Crystal record: TiCo5Ni4 (P4/mmm)

This crystal was derived from TiCo5Al4 (P4/mmm) by replacing Al by Ni.

PBEsol: plane-wave DFT (VASP), gave the structure
PET-OMat-S: machine-learned potential, relaxed for itself

Computing times, on virtual CPUs of a shared Intel Xeon server
Method | k-points | One run
PBEsol (VASP) | 12×12×3 | not given
PET-OMat-S | n/a | under 1 s on 1 CPU
PBEsol+DMFT (w2dynamics) | 12×12×4 | 16 min on 16 CPUs
One run is the wall time to compute the 10-atom cell from scratch, at fixed geometry with those k-points, plus any analysis of its bands, orbitals and charges, which differs between methods. DMFT's k-points and times are for primitive cells, which can have fewer atoms, and one run covers its bands and all the iterations of its loop.

A machine-learned potential finds that this structure, once disturbed, distorts and gains at least 92 meV per atom. Optical values are for the mean permittivity over polarisations, from direct transitions, broadened by 0.1 eV or more, and lack excitons, local fields and phonons. They have a k-mesh of their own (16×16×4), which can leave them a few per cent off. Free electrons have Gaussian fillings of 0.2 eV here, and an assumed damping of 0.1 eV. In tests on known metals, the reflectance of orange or red light was typically 5 points off, but up to 30 in coloured ones such as copper and gold. In tests on known crystals, the index and extinction at 193 nm were typically 0.1 off, and at times 0.6. The density of states is a broadened average over interpolated bands, and can be 20% or more from the value at the Fermi level itself. The spins were started parallel, and another order may lie lower.

data_TiCo5Ni4
_symmetry_space_group_name_H-M 'P4/mmm'
_symmetry_Int_Tables_number 123
_cell_length_a 2.917
_cell_length_b 2.917
_cell_length_c 12.829
_cell_angle_alpha 90
_cell_angle_beta 90
_cell_angle_gamma 90
loop_
_atom_site_label
_atom_site_fract_x
_atom_site_fract_y
_atom_site_fract_z
Ni1 0 0 0.2112
Ni2 0 0 0.4038
Ti1 0 0 0
Co1 0.5 0.5 0.5
Co2 0.5 0.5 0.1075
Co3 0.5 0.5 0.3047

At 0 K, PET-OMat-S finds it unstable against strain. In PBEsol it is unstable against its elements.

Property | PBEsol | PET-OMat-S
Formation energy (eV/atom) | 0.027 | 0.010
Spin moment per atom (μB) | 0.89 | n/a
Volume per atom (Å³) | 10.92 | 11.38
Reflectance at 589 nm (%) | 64.4 | n/a
Refractive index at 589 nm | 2.96 | n/a
Extinction coefficient at 193 nm | 2.08 | n/a
Density of states at E_F (states/eV per atom) | 1.45 | n/a

It has no band gap in PBEsol, and the states at the Fermi level are mainly Co d and Ni d. Dynamical mean-field theory (PBEsol+DMFT in w2dynamics; U = 7.3 eV and J = 0.88 eV on Co d; U = 8.5 eV and J = 0.93 eV on Ni d; U = 3.7 eV and J = 0.57 eV on Ti d) describes the paramagnet at 600 K. Such results depend on U and J. The paramagnet is a metal whose quasiparticles are damped, so its mass enhancement is rough. It has a mass enhancement of 3.3 and unscreened d moments of up to 1.4 μB.